Relaxed structures: TiNiSi

Hydrostatic pressure was applied to TiNiSi. The atoms and the lattice relaxed at each pressure.

TiNiSi (F-43m), relaxed in PBEsol (VASP):
{"group": "F-43m", "cell": {"a": 5.515}, "sites": [["Ni", "4a", 0, 0, 0], ["Si", "4c", 0.25, 0.25, 0.25], ["Ti", "4d", 0.25, 0.25, 0.75]]}

TiNiSi (F-43m), relaxed in r2SCAN (VASP):
{"group": "F-43m", "cell": {"a": 5.541}, "sites": [["Ni", "4a", 0, 0, 0], ["Si", "4c", 0.25, 0.25, 0.25], ["Ti", "4d", 0.25, 0.25, 0.75]]}

TiNiSi (F-43m), at 5 GPa, relaxed in PBEsol (VASP):
{"group": "F-43m", "cell": {"a": 5.465}, "sites": [["Ni", "4a", 0, 0, 0], ["Si", "4c", 0.25, 0.25, 0.25], ["Ti", "4d", 0.25, 0.25, 0.75]]}

TiNiSi (F-43m), at 5 GPa, relaxed in r2SCAN (VASP):
{"group": "F-43m", "cell": {"a": 5.491}, "sites": [["Ni", "4a", 0, 0, 0], ["Si", "4c", 0.25, 0.25, 0.25], ["Ti", "4d", 0.25, 0.25, 0.75]]}

TiNiSi (F-43m), at 10 GPa, relaxed in PBEsol (VASP):
{"group": "F-43m", "cell": {"a": 5.42}, "sites": [["Ni", "4a", 0, 0, 0], ["Si", "4c", 0.25, 0.25, 0.25], ["Ti", "4d", 0.25, 0.25, 0.75]]}

TiNiSi (F-43m), at 10 GPa, relaxed in r2SCAN (VASP):
{"group": "F-43m", "cell": {"a": 5.445}, "sites": [["Ni", "4a", 0, 0, 0], ["Si", "4c", 0.25, 0.25, 0.25], ["Ti", "4d", 0.25, 0.25, 0.75]]}

TiNiSi (F-43m), at 15 GPa, relaxed in PBEsol (VASP):
{"group": "F-43m", "cell": {"a": 5.379}, "sites": [["Ni", "4a", 0, 0, 0], ["Si", "4c", 0.25, 0.25, 0.25], ["Ti", "4d", 0.25, 0.25, 0.75]]}

TiNiSi (F-43m), at 15 GPa, relaxed in r2SCAN (VASP):
{"group": "F-43m", "cell": {"a": 5.405}, "sites": [["Ni", "4a", 0, 0, 0], ["Si", "4c", 0.25, 0.25, 0.25], ["Ti", "4d", 0.25, 0.25, 0.75]]}
